Relaxed structures: Mo2SSe3

One point defect at a time was put into Mo2SSe3: Mo vacancy (next to 4 S and 2 Se); Mo vacancy (next to 2 S and 4 Se). The perfect cell has 24 atoms. Its lattice was held, and the atoms relaxed.

Mo2SSe3 (Imm2), relaxed in r2SCAN+D3(BJ) (VASP):
{"group": "Imm2", "cell": {"a": 3.268, "b": 25.723, "c": 5.658}, "sites": [["Mo", "2a", 0, 0, 0.6731], ["Mo", "2b", 0, 0.5, 0.66], ["Mo", "4d", 0, 0.2499, 0.3334], ["S", "4d", 0, 0.4404, 0.3328], ["Se", "4d", 0, 0.0645, 0.3338], ["Se", "4d", 0, 0.1851, 0.6674], ["Se", "4d", 0, 0.3149, 0.666]]}

Mo2SSe3 (Imm2), relaxed in rev-vdW-DF2 (VASP):
{"group": "Imm2", "cell": {"a": 3.268, "b": 25.756, "c": 5.658}, "sites": [["Mo", "2a", 0, 0, 0.6731], ["Mo", "2b", 0, 0.5, 0.66], ["Mo", "4d", 0, 0.2499, 0.3334], ["S", "4d", 0, 0.4399, 0.3328], ["Se", "4d", 0, 0.0651, 0.3339], ["Se", "4d", 0, 0.1844, 0.6675], ["Se", "4d", 0, 0.3156, 0.666]]}

A neutral Mo vacancy (next to 4 S and 2 Se) in Mo2SSe3 (Imm2), 24-atom cell, spin-polarized, relaxed in r2SCAN+D3(BJ) (VASP):
23
Lattice="-3.2679 0 -5.6584 -3.2679 0 5.6584 -1.6339 12.8617 -2.8292" pbc="T T T"
Mo -4.901 6.431 -4.726
Se -4.902 11.235 -4.684
Mo -3.268 0 -3.837
Se -3.268 4.759 -3.784
Se -3.266 8.101 -3.781
Se -3.268 1.627 -1.855
Mo -6.536 6.43 -1.898
Mo -3.268 6.43 -1.897
S -6.598 11.32 -1.886
S -3.206 11.32 -1.887
Se -4.903 4.761 -0.953
Se -1.632 4.761 -0.952
Se -4.902 8.103 -0.957
Se -1.634 8.103 -0.955
Mo -4.939 0 -0.833
Mo -1.597 0 -0.833
S -4.964 1.542 0.943
S -1.572 1.542 0.943
Mo -4.902 6.432 0.932
Se -4.902 11.258 0.919
Se -3.268 4.759 1.872
Se -3.269 8.101 1.876
Se -3.268 1.604 3.749

A neutral Mo vacancy (next to 4 S and 2 Se) in Mo2SSe3 (Imm2), 24-atom cell, spin-polarized, relaxed in rev-vdW-DF2 (VASP):
23
Lattice="-3.2679 0 -5.6579 -3.2679 0 5.6579 -1.6339 12.8781 -2.8289" pbc="T T T"
Mo -4.902 6.439 -4.725
Se -4.902 11.225 -4.683
Mo -3.267 0 -3.823
Se -3.268 4.747 -3.784
Se -3.267 8.13 -3.78
Se -3.268 1.653 -1.854
Mo -6.536 6.438 -1.897
Mo -3.268 6.439 -1.896
S -6.59 11.329 -1.879
S -3.213 11.329 -1.879
Se -4.903 4.748 -0.952
Se -1.633 4.748 -0.951
Se -4.902 8.131 -0.957
Se -1.634 8.131 -0.955
Mo -4.932 0 -0.843
Mo -1.603 0 -0.843
S -4.956 1.549 0.95
Mo -4.902 6.44 0.932
Se -4.902 11.252 0.906
S -1.579 1.549 0.95
Se -3.268 4.748 1.872
Se -3.269 8.13 1.877
Se -3.268 1.626 3.735

A neutral Mo vacancy (next to 2 S and 4 Se) in Mo2SSe3 (Imm2), 24-atom cell, relaxed in r2SCAN+D3(BJ) (VASP):
23
Lattice="-3.2679 0 -5.6584 -3.2679 0 5.6584 -1.6339 12.8617 -2.8292" pbc="T T T"
Mo -4.902 6.433 -4.708
Se -4.754 11.278 -4.723
Mo -3.259 0 -3.858
Se -3.266 4.76 -3.768
Se -3.267 8.098 -3.761
S -6.536 11.34 -1.977
Se -3.12 1.584 -1.893
Mo -6.536 6.429 -1.883
Mo -3.268 6.429 -1.879
S -3.268 11.303 -1.722
Mo -4.901 0 -0.99
Se -4.903 4.758 -0.939
Se -1.633 4.764 -0.932
Se -4.904 8.102 -0.941
Se -1.632 8.102 -0.939
S -4.902 1.522 0.852
Mo -4.903 6.433 0.946
Se -5.048 11.278 0.936
S -1.634 1.559 1.107
Mo -3.276 0 1.8
Se -3.27 4.76 1.888
Se -3.269 8.104 1.89
Se -3.414 1.584 3.765

A neutral Mo vacancy (next to 2 S and 4 Se) in Mo2SSe3 (Imm2), 24-atom cell, relaxed in rev-vdW-DF2 (VASP):
23
Lattice="-3.2679 0 -5.6579 -3.2679 0 5.6579 -1.6339 12.8781 -2.8289" pbc="T T T"
Mo -4.902 6.441 -4.705
Se -4.761 11.273 -4.72
Mo -3.254 0 -3.865
Se -3.267 4.747 -3.765
Se -3.268 8.127 -3.758
S -6.536 11.333 -1.966
Se -3.127 1.605 -1.891
Mo -6.537 6.436 -1.88
Mo -3.268 6.437 -1.876
S -3.268 11.316 -1.757
Mo -4.9 0 -0.972
Se -4.903 4.745 -0.936
Se -1.634 4.751 -0.929
Se -4.904 8.132 -0.938
Se -1.633 8.131 -0.936
S -4.902 1.545 0.863
Mo -4.903 6.442 0.949
Se -5.041 11.274 0.939
S -1.634 1.562 1.072
Mo -3.282 0 1.793
Se -3.27 4.747 1.891
Se -3.269 8.133 1.893
Se -3.407 1.604 3.768
